Relaxed structures: MnS

One point defect at a time was put into MnS: S vacancy; Mn vacancy; H interstitial. The perfect cell has 28 atoms. Its lattice was held, and the atoms relaxed.

MnS (R-3m), spin-polarized, relaxed in r2SCAN:
{"group": "R-3m", "cell": {"a": 3.661, "c": 8.916}, "sites": [["Mn", "3a", 0, 0, 0], ["S", "3b", 0, 0, 0.5]]}

A neutral S vacancy in MnS (R-3m), 28-atom cell, spin-polarized, relaxed in r2SCAN:
{"group": "R3", "cell": {"a": 9.687, "c": 17.832}, "sites": [["Mn", "3a", 0, 0, 0.1472], ["Mn", "3a", 0, 0, 0.6458], ["Mn", "9b", 0.049, 0.8043, 0.3074], ["Mn", "9b", 0.0542, 0.8115, 0.8132], ["Mn", "9b", 0.1422, 0.4267, 0.6438], ["Mn", "9b", 0.1731, 0.4654, 0.1303], ["S", "3a", 0, 0, 0.8944], ["S", "9b", 0.0492, 0.8143, 0.5586], ["S", "9b", 0.0503, 0.8082, 0.0611], ["S", "9b", 0.1427, 0.4231, 0.3945], ["S", "9b", 0.148, 0.4313, 0.8977]]}

A neutral S vacancy in MnS (R-3m), 28-atom cell, spin-polarized, relaxed in PBE:
{"group": "R3", "cell": {"a": 9.633, "c": 17.656}, "sites": [["Mn", "3a", 0, 0, 0.1507], ["Mn", "3a", 0, 0, 0.6491], ["Mn", "9b", 0.0511, 0.797, 0.3072], ["Mn", "9b", 0.0538, 0.8064, 0.8186], ["Mn", "9b", 0.1434, 0.4248, 0.6433], ["Mn", "9b", 0.1805, 0.474, 0.119], ["S", "3a", 0, 0, 0.8948], ["S", "9b", 0.0475, 0.808, 0.0623], ["S", "9b", 0.0483, 0.8191, 0.5565], ["S", "9b", 0.1419, 0.4225, 0.3954], ["S", "9b", 0.1529, 0.4321, 0.9018]]}

A neutral Mn vacancy in MnS (R-3m), 28-atom cell, spin-polarized, relaxed in r2SCAN:
{"group": "R-3", "cell": {"a": 9.687, "c": 17.832}, "sites": [["Mn", "3b", 0, 0, 0.5], ["Mn", "18f", 0.045, 0.8093, 0.1643], ["Mn", "18f", 0.0539, 0.8084, 0.6675], ["S", "6c", 0, 0, 0.249], ["S", "18f", 0.0447, 0.798, 0.9118], ["S", "18f", 0.0458, 0.8088, 0.4161]]}

A neutral H interstitial in MnS (R-3m), 28-atom cell, spin-polarized, relaxed in r2SCAN:
{"group": "R3", "cell": {"a": 9.687, "c": 17.832}, "sites": [["H", "3a", 0, 0, 0.2417], ["Mn", "3a", 0, 0, 0.1554], ["Mn", "3a", 0, 0, 0.6421], ["Mn", "9b", 0.0466, 0.8038, 0.3109], ["Mn", "9b", 0.0468, 0.81, 0.8095], ["Mn", "9b", 0.1427, 0.4289, 0.1422], ["Mn", "9b", 0.1472, 0.4301, 0.6454], ["S", "3a", 0, 0, 0.391], ["S", "3a", 0, 0, 0.8936], ["S", "9b", 0.0464, 0.8089, 0.5595], ["S", "9b", 0.0476, 0.8114, 0.0618], ["S", "9b", 0.134, 0.4171, 0.8927], ["S", "9b", 0.1441, 0.4291, 0.3927]]}

A neutral H interstitial in MnS (R-3m), 28-atom cell, spin-polarized, relaxed in PBE:
{"group": "R3", "cell": {"a": 9.633, "c": 17.656}, "sites": [["H", "3a", 0, 0, 0.2576], ["Mn", "3a", 0, 0, 0.1704], ["Mn", "3a", 0, 0, 0.6407], ["Mn", "9b", 0.0426, 0.7984, 0.3102], ["Mn", "9b", 0.0447, 0.8087, 0.8066], ["Mn", "9b", 0.1452, 0.4279, 0.14], ["Mn", "9b", 0.1474, 0.4308, 0.6452], ["S", "3a", 0, 0, 0.3912], ["S", "3a", 0, 0, 0.8924], ["S", "9b", 0.0466, 0.8129, 0.062], ["S", "9b", 0.0471, 0.809, 0.5584], ["S", "9b", 0.1321, 0.4134, 0.8917], ["S", "9b", 0.1443, 0.4285, 0.3911]]}
